Relaxed structures: TiMn2Ga5

Films of TiMn2Ga5 with (100) faces were cut to different thicknesses. Each has the bulk's composition, and bare surfaces. Indices refer to the conventional cell of the ordered crystal (I4/mmm). On the tetragonal axes of the simpler crystal in which Ti and Ga aren't told apart, (100) is of the type {110}. The in-plane lattice was held at the bulk's, and all atoms relaxed.

TiMn2Ga5 (I4/mmm), spin-polarized, relaxed in PBEsol:
{"group": "I4/mmm", "cell": {"a": 3.813, "c": 15.294}, "sites": [["Ga", "2b", 0, 0, 0.5], ["Ga", "8g", 0, 0.5, 0.1365], ["Mn", "4e", 0, 0, 0.244], ["Ti", "2a", 0, 0, 0]]}

The (100) surface of TiMn2Ga5 (I4/mmm), 3.8 Å film, spin-polarized, relaxed in PBEsol:
16
Lattice="15.2945 0 0 0 3.8126 0 0 0 14.9063" pbc="T T F"
Ga 2.086 0 6.37
Ga 5.682 0 6.441
Ga 9.613 0 6.441
Ga 13.209 0 6.37
Ga 0 1.906 6.425
Mn 3.988 1.906 6.542
Mn 11.307 1.906 6.542
Ti 7.647 1.906 6.655
Ti 0 0 8.251
Mn 3.66 0 8.364
Mn 11.635 0 8.364
Ga 7.647 0 8.481
Ga 1.965 1.906 8.465
Ga 5.561 1.906 8.536
Ga 9.733 1.906 8.536
Ga 13.329 1.906 8.465

The (100) surface of TiMn2Ga5 (I4/mmm), 3.8 Å film, spin-polarized, relaxed in r2SCAN (doubtful):
16
Lattice="15.5099 0 0 0 3.8701 0 0 0 14.9063" pbc="T T F"
Ga 5.865 0 6.422
Ga 9.645 0 6.422
Ga 0 1.935 6.363
Mn 3.977 1.935 6.4
Ti 7.755 1.935 6.431
Mn 11.533 1.935 6.4
Ga 1.95 0 6.453
Ga 13.56 0 6.453
Ti 0 0 8.476
Mn 3.778 0 8.506
Ga 7.755 0 8.543
Mn 11.732 0 8.506
Ga 1.89 1.935 8.485
Ga 5.805 1.935 8.453
Ga 9.705 1.935 8.453
Ga 13.62 1.935 8.485

The (100) surface of TiMn2Ga5 (I4/mmm), 5.7 Å film, spin-polarized, relaxed in PBEsol:
24
Lattice="15.2945 0 0 0 3.8126 0 0 0 16.8125" pbc="T T F"
Ga 5.664 0 6.335
Ga 9.63 0 6.335
Ga 2.112 0 6.36
Ga 13.183 0 6.36
Ga 0 1.906 6.449
Mn 3.957 1.906 6.545
Mn 11.338 1.906 6.545
Ti 7.647 1.906 6.588
Ti 0 0 8.406
Mn 3.694 0 8.406
Ga 7.647 0 8.406
Mn 11.601 0 8.406
Ga 2.035 1.906 8.406
Ga 5.609 1.906 8.406
Ga 9.685 1.906 8.406
Ga 13.26 1.906 8.406
Ti 7.647 1.906 10.225
Mn 3.957 1.906 10.268
Mn 11.338 1.906 10.268
Ga 0 1.906 10.363
Ga 2.112 0 10.452
Ga 5.664 0 10.478
Ga 9.63 0 10.478
Ga 13.183 0 10.452

The (100) surface of TiMn2Ga5 (I4/mmm), 5.7 Å film, spin-polarized, relaxed in r2SCAN (doubtful):
24
Lattice="15.5099 0 0 0 3.8701 0 0 0 16.8125" pbc="T T F"
Ga 1.988 0 6.329
Ga 5.833 0 6.327
Ga 9.677 0 6.327
Ga 13.522 0 6.329
Mn 4.004 1.935 6.34
Mn 11.506 1.935 6.34
Ga 0 1.935 6.376
Ti 7.755 1.935 6.561
Ti 0 0 8.406
Mn 3.705 0 8.406
Ga 7.755 0 8.406
Mn 11.804 0 8.406
Ga 1.958 1.935 8.406
Ga 5.71 1.935 8.406
Ga 9.8 1.935 8.406
Ga 13.552 1.935 8.406
Ti 7.755 1.935 10.252
Ga 0 1.935 10.437
Ga 1.988 0 10.484
Ga 5.833 0 10.485
Ga 9.677 0 10.485
Ga 13.522 0 10.484
Mn 4.004 1.935 10.472
Mn 11.506 1.935 10.472

The (100) surface of TiMn2Ga5 (I4/mmm), 7.6 Å film, spin-polarized, relaxed in PBEsol:
32
Lattice="15.2945 0 0 0 3.8126 0 0 0 18.7188" pbc="T T F"
Ga 2.073 0 6.327
Ga 5.642 0 6.338
Ga 9.653 0 6.338
Ga 13.221 0 6.327
Ga 0 1.906 6.383
Mn 3.92 1.906 6.525
Mn 11.375 1.906 6.525
Ti 7.647 1.906 6.605
Mn 3.68 0 8.399
Ga 7.647 0 8.392
Mn 11.615 0 8.399
Ga 2.032 1.906 8.363
Ga 5.563 1.906 8.381
Ga 9.732 1.906 8.381
Ga 13.262 1.906 8.363
Ti 0 0 8.475
Ti 7.647 1.906 10.244
Ga 2.085 0 10.337
Ga 13.21 0 10.337
Ga 0 1.906 10.327
Mn 3.968 1.906 10.32
Mn 11.327 1.906 10.32
Ga 5.615 0 10.356
Ga 9.679 0 10.356
Ti 0 0 12.113
Mn 3.727 0 12.194
Mn 11.567 0 12.194
Ga 7.647 0 12.336
Ga 2.006 1.906 12.38
Ga 5.574 1.906 12.391
Ga 9.721 1.906 12.391
Ga 13.289 1.906 12.38

The (100) surface of TiMn2Ga5 (I4/mmm), 7.6 Å film, spin-polarized, relaxed in r2SCAN (doubtful):
32
Lattice="15.5099 0 0 0 3.8701 0 0 0 18.7188" pbc="T T F"
Ga 1.944 0 6.29
Ga 5.804 0 6.339
Ga 9.706 0 6.339
Ga 13.566 0 6.29
Ga 0 1.935 6.291
Mn 3.955 1.935 6.297
Mn 11.555 1.935 6.297
Ti 7.755 1.935 6.564
Mn 3.698 0 8.346
Mn 11.812 0 8.346
Ga 1.979 1.935 8.338
Ga 5.668 1.935 8.339
Ga 9.842 1.935 8.339
Ga 13.531 1.935 8.338
Ga 7.755 0 8.39
Ti 0 0 8.458
Ga 0 1.935 10.329
Ti 7.755 1.935 10.261
Ga 2.087 0 10.38
Ga 5.776 0 10.381
Ga 9.734 0 10.381
Ga 13.423 0 10.38
Mn 4.057 1.935 10.373
Mn 11.453 1.935 10.373
Ti 0 0 12.155
Mn 3.8 0 12.422
Ga 7.755 0 12.428
Mn 11.71 0 12.422
Ga 1.951 1.935 12.379
Ga 5.811 1.935 12.429
Ga 9.699 1.935 12.429
Ga 13.559 1.935 12.379

The (100) surface of TiMn2Ga5 (I4/mmm), 9.5 Å film, spin-polarized, relaxed in PBEsol:
40
Lattice="15.2945 0 0 0 3.8126 0 0 0 20.6251" pbc="T T F"
Ga 2.07 0 6.332
Ga 13.225 0 6.332
Ga 5.645 0 6.353
Ga 9.649 0 6.353
Ga 0 1.906 6.385
Mn 3.912 1.906 6.52
Mn 11.383 1.906 6.52
Ti 7.647 1.906 6.627
Mn 3.703 0 8.397
Ga 7.647 0 8.413
Mn 11.592 0 8.397
Ga 2.042 1.906 8.356
Ga 5.559 1.906 8.379
Ga 9.735 1.906 8.379
Ga 13.253 1.906 8.356
Ti 0 0 8.463
Ga 2.094 0 10.313
Ga 5.553 0 10.313
Ga 9.742 0 10.313
Ga 13.201 0 10.313
Ga 0 1.906 10.313
Mn 3.933 1.906 10.313
Ti 7.647 1.906 10.313
Mn 11.362 1.906 10.313
Ti 0 0 12.162
Mn 3.703 0 12.228
Ga 7.647 0 12.212
Mn 11.592 0 12.228
Ga 5.559 1.906 12.246
Ga 9.735 1.906 12.246
Ga 2.042 1.906 12.269
Ga 13.253 1.906 12.269
Ti 7.647 1.906 13.998
Mn 3.912 1.906 14.106
Mn 11.383 1.906 14.106
Ga 0 1.906 14.24
Ga 2.07 0 14.293
Ga 5.645 0 14.272
Ga 9.649 0 14.272
Ga 13.225 0 14.293
